Relaxed structures: SnSiO4

In SnSiO4, a fraction x of the Sn atoms was replaced by Ge. Every composition used one cell of 12 atoms with 2 of these sites, and the atoms and the lattice relaxed.

SnGeSi2O8 (Imm2), unstable to distortion according to a learned potential, relaxed in r2SCAN (VASP):
{"group": "Imm2", "cell": {"a": 6.147, "b": 6.307, "c": 5.74}, "sites": [["Ge", "2b", 0, 0.5, 0.9974], ["O", "4c", 0.1962, 0, 0.4712], ["O", "4c", 0.1995, 0, 0.0279], ["O", "4d", 0, 0.3116, 0.2616], ["O", "4d", 0, 0.3167, 0.7373], ["Si", "2a", 0, 0, 0.2505], ["Si", "2b", 0, 0.5, 0.5055], ["Sn", "2a", 0, 0, 0.7505]]}
